Relaxed structures: Mg2CdSc6In3

Biaxial strain was applied to Mg2CdSc6In3 in the (100) plane. Positive strain is tensile. Indices refer to the conventional cell of the ordered crystal (C2/m). On the tetragonal axes of the simpler crystal in which Cd and Mg aren't told apart, (100) is of the type {112}. The atoms and the rest of the lattice relaxed, so that the only stress is the imposed one.

Mg2CdSc6In3 (C2/m), relaxed in r2SCAN-L (VASP):
{"group": "C2/m", "cell": {"a": 10.653, "b": 6.476, "c": 7.753, "beta": 94.55}, "sites": [["Cd", "2a", 0, 0, 0], ["In", "2b", 0, 0.5, 0], ["In", "4i", 0.1693, 0, 0.6617], ["Mg", "4i", 0.1654, 0.5, 0.6652], ["Sc", "4e", 0.25, 0.25, 0], ["Sc", "8j", 0.0828, 0.2487, 0.3309]]}

Mg2CdSc6In3 (C2/m), relaxed in HISS (our DFT code):
{"group": "C2/m", "cell": {"a": 10.75, "b": 6.439, "c": 7.758, "beta": 93.2}, "sites": [["Cd", "2a", 0, 0, 0], ["In", "2b", 0, 0.5, 0], ["In", "4i", 0.1695, 0, 0.662], ["Mg", "4i", 0.1669, 0.5, 0.6649], ["Sc", "4e", 0.25, 0.25, 0], ["Sc", "8j", 0.0819, 0.249, 0.3303]]}

Mg2CdSc6In3 (C2/m), relaxed in LDA (CP2K):
{"group": "C2/m", "cell": {"a": 10.401, "b": 6.372, "c": 7.607, "beta": 95.35}, "sites": [["Cd", "2a", 0, 0, 0], ["In", "2b", 0, 0.5, 0], ["In", "4i", 0.1698, 0, 0.6623], ["Mg", "4i", 0.167, 0.5, 0.6641], ["Sc", "4e", 0.25, 0.25, 0], ["Sc", "8j", 0.0813, 0.2478, 0.3294]]}

Mg2CdSc6In3 (C2/m), -1.2% biaxial strain in the (100) plane, relaxed in r2SCAN (our DFT code):
{"group": "C2/m", "cell": {"a": 10.746, "b": 6.409, "c": 7.675, "beta": 93.65}, "sites": [["Cd", "2a", 0, 0, 0], ["In", "2b", 0, 0.5, 0], ["In", "4i", 0.1698, 0, 0.6618], ["Mg", "4i", 0.1667, 0.5, 0.6645], ["Sc", "4e", 0.25, 0.25, 0], ["Sc", "8j", 0.0818, 0.2484, 0.3302]]}

Mg2CdSc6In3 (C2/m), -1.2% biaxial strain in the (100) plane, relaxed in PBEsol (our DFT code):
{"group": "C2/m", "cell": {"a": 10.608, "b": 6.371, "c": 7.602, "beta": 94.1}, "sites": [["Cd", "2a", 0, 0, 0], ["In", "2b", 0, 0.5, 0], ["In", "4i", 0.1695, 0, 0.6625], ["Mg", "4i", 0.1664, 0.5, 0.6646], ["Sc", "4e", 0.25, 0.25, 0], ["Sc", "8j", 0.082, 0.2482, 0.3304]]}

Mg2CdSc6In3 (C2/m), -1.2% biaxial strain in the (100) plane, relaxed in HISS (our DFT code):
{"group": "C2/m", "cell": {"a": 10.82, "b": 6.363, "c": 7.666, "beta": 92.55}, "sites": [["Cd", "2a", 0, 0, 0], ["In", "2b", 0, 0.5, 0], ["In", "4i", 0.1693, 0, 0.6623], ["Mg", "4i", 0.1668, 0.5, 0.6655], ["Sc", "4e", 0.25, 0.25, 0], ["Sc", "8j", 0.0822, 0.249, 0.3307]]}

Mg2CdSc6In3 (C2/m), +1.2% biaxial strain in the (100) plane, relaxed in r2SCAN (our DFT code):
{"group": "C2/m", "cell": {"a": 10.581, "b": 6.565, "c": 7.86, "beta": 95.97}, "sites": [["Cd", "2a", 0, 0, 0], ["In", "2b", 0, 0.5, 0], ["In", "4i", 0.1703, 0, 0.6611], ["Mg", "4i", 0.1669, 0.5, 0.6629], ["Sc", "4e", 0.25, 0.25, 0], ["Sc", "8j", 0.0811, 0.2481, 0.3293]]}

Mg2CdSc6In3 (C2/m), +1.2% biaxial strain in the (100) plane, relaxed in PBEsol (our DFT code):
{"group": "C2/m", "cell": {"a": 10.422, "b": 6.526, "c": 7.787, "beta": 97.17}, "sites": [["Cd", "2a", 0, 0, 0], ["In", "2b", 0, 0.5, 0], ["In", "4i", 0.17, 0, 0.6617], ["Mg", "4i", 0.1664, 0.5, 0.6628], ["Sc", "4e", 0.25, 0.25, 0], ["Sc", "8j", 0.0812, 0.2478, 0.3293]]}

Mg2CdSc6In3 (C2/m), +1.2% biaxial strain in the (100) plane, relaxed in HISS (our DFT code):
{"group": "C2/m", "cell": {"a": 10.678, "b": 6.518, "c": 7.848, "beta": 93.97}, "sites": [["Cd", "2a", 0, 0, 0], ["In", "2b", 0, 0.5, 0], ["In", "4i", 0.1697, 0, 0.6617], ["Mg", "4i", 0.1671, 0.5, 0.6643], ["Sc", "4e", 0.25, 0.25, 0], ["Sc", "8j", 0.0816, 0.2489, 0.3299]]}

Mg2CdSc6In3 (C2/m), +2.4% biaxial strain in the (100) plane, relaxed in r2SCAN (our DFT code) (doubtful: two programs disagree under PBEsol):
{"group": "C2/m", "cell": {"a": 10.464, "b": 6.643, "c": 7.952, "beta": 98.55}, "sites": [["Cd", "2a", 0, 0, 0], ["In", "2b", 0, 0.5, 0], ["In", "4i", 0.171, 0, 0.6603], ["Mg", "4i", 0.1671, 0.5, 0.6614], ["Sc", "4e", 0.25, 0.25, 0], ["Sc", "8j", 0.0801, 0.2477, 0.3285]]}

Mg2CdSc6In3 (C2/m), +2.4% biaxial strain in the (100) plane, relaxed in PBEsol (our DFT code) (doubtful: two programs disagree under PBEsol):
{"group": "C2/m", "cell": {"a": 10.299, "b": 6.603, "c": 7.885, "beta": 100.4}, "sites": [["Cd", "2a", 0, 0, 0], ["In", "2b", 0, 0.5, 0], ["In", "4i", 0.1711, 0, 0.661], ["Mg", "4i", 0.1667, 0.5, 0.6612], ["Sc", "4e", 0.25, 0.25, 0], ["Sc", "8j", 0.08, 0.2473, 0.3287]]}

Mg2CdSc6In3 (C2/m), +2.4% biaxial strain in the (100) plane, relaxed in r2SCAN-L (VASP):
{"group": "C2/m", "cell": {"a": 10.446, "b": 6.632, "c": 7.937, "beta": 98.27}, "sites": [["Cd", "2a", 0, 0, 0], ["In", "2b", 0, 0.5, 0], ["In", "4i", 0.1693, 0, 0.6615], ["Mg", "4i", 0.1651, 0.5, 0.6641], ["Sc", "4e", 0.25, 0.25, 0], ["Sc", "8j", 0.0824, 0.2481, 0.3305]]}

Mg2CdSc6In3 (C2/m), +2.4% biaxial strain in the (100) plane, relaxed in HISS (our DFT code):
{"group": "C2/m", "cell": {"a": 10.611, "b": 6.595, "c": 7.933, "beta": 94.64}, "sites": [["Cd", "2a", 0, 0, 0], ["In", "2b", 0, 0.5, 0], ["In", "4i", 0.1698, 0, 0.6614], ["Mg", "4i", 0.1672, 0.5, 0.6636], ["Sc", "4e", 0.25, 0.25, 0], ["Sc", "8j", 0.0813, 0.2489, 0.3294]]}

Mg2CdSc6In3 (C2/m), +2.4% biaxial strain in the (100) plane, relaxed in HSE06 (our DFT code):
{"group": "C2/m", "cell": {"a": 10.578, "b": 6.627, "c": 7.947, "beta": 95.55}, "sites": [["Cd", "2a", 0, 0, 0], ["In", "2b", 0, 0.5, 0], ["In", "4i", 0.17, 0, 0.6612], ["Mg", "4i", 0.1672, 0.5, 0.6634], ["Sc", "4e", 0.25, 0.25, 0], ["Sc", "8j", 0.0812, 0.2487, 0.3295]]}

Mg2CdSc6In3 (C2/m), +2.4% biaxial strain in the (100) plane, relaxed in LDA (CP2K):
{"group": "C2/m", "cell": {"a": 10.186, "b": 6.524, "c": 7.795, "beta": 100.35}, "sites": [["Cd", "2a", 0, 0, 0], ["In", "2b", 0, 0.5, 0], ["In", "4i", 0.1719, 0, 0.6608], ["Mg", "4i", 0.1685, 0.5, 0.6616], ["Sc", "4e", 0.25, 0.25, 0], ["Sc", "8j", 0.0787, 0.2473, 0.3281]]}

Mg2CdSc6In3 (C2/m), +2.4% biaxial strain in the (100) plane, other dimensions held, relaxed in r2SCAN (our DFT code):
{"group": "C2/m", "cell": {"a": 10.669, "b": 6.643, "c": 7.954, "beta": 94.81}, "sites": [["Cd", "2a", 0, 0, 0], ["In", "2b", 0, 0.5, 0], ["In", "4i", 0.1702, 0, 0.661], ["Mg", "4i", 0.167, 0.5, 0.6628], ["Sc", "4e", 0.25, 0.25, 0], ["Sc", "8j", 0.0811, 0.2481, 0.329]]}

Mg2CdSc6In3 (C2/m), +2.4% biaxial strain in the (100) plane, other dimensions held, relaxed in PBEsol (our DFT code):
{"group": "C2/m", "cell": {"a": 10.523, "b": 6.603, "c": 7.879, "beta": 95.48}, "sites": [["Cd", "2a", 0, 0, 0], ["In", "2b", 0, 0.5, 0], ["In", "4i", 0.1698, 0, 0.6617], ["Mg", "4i", 0.1665, 0.5, 0.6629], ["Sc", "4e", 0.25, 0.25, 0], ["Sc", "8j", 0.0813, 0.2478, 0.329]]}

Mg2CdSc6In3 (C2/m), +2.4% biaxial strain in the (100) plane, other dimensions held, relaxed in HISS (our DFT code):
{"group": "C2/m", "cell": {"a": 10.75, "b": 6.595, "c": 7.944, "beta": 93.35}, "sites": [["Cd", "2a", 0, 0, 0], ["In", "2b", 0, 0.5, 0], ["In", "4i", 0.1697, 0, 0.6617], ["Mg", "4i", 0.1673, 0.5, 0.6641], ["Sc", "4e", 0.25, 0.25, 0], ["Sc", "8j", 0.0815, 0.249, 0.3296]]}
